Relaxed structures: Bi4SSe5

In a sheet of Bi4SSe5, every S atom was replaced by O or Te. Each began in the structure of Bi4SSe5, and the atoms and the in-plane lattice relaxed within its symmetry.

A sheet of Bi4OSe5, relaxed in PBEsol (VASP):
10
Lattice="0 -6.9489 0 4.0077 0 0 0 0 19.8938" pbc="T T F"
Se 2.004 -5.732 6.32
O 0 -2.345 7.233
Bi 0 -4.497 7.88
Bi 2.004 -1.289 7.894
Se 0 -0.019 9.784
Se 2.004 -3.471 9.941
Bi 2.004 -5.813 11.83
Bi 0 -2.304 11.837
Se 0 -4.655 13.435
Se 2.004 -1.145 13.48

A sheet of Bi4TeSe5, relaxed in PBEsol (VASP):
10
Lattice="0 -7.1805 0 4.1484 0 0 0 0 20.1363" pbc="T T F"
Te 0 -2.387 6.387
Se 2.074 -5.983 6.656
Bi 0 -4.807 8.221
Bi 2.074 -1.169 8.199
Se 0 -7.18 10.12
Se 2.074 -3.591 10.101
Bi 2.074 -5.986 12.02
Bi 0 -2.4 12.021
Se 0 -4.786 13.565
Se 2.074 -1.203 13.563
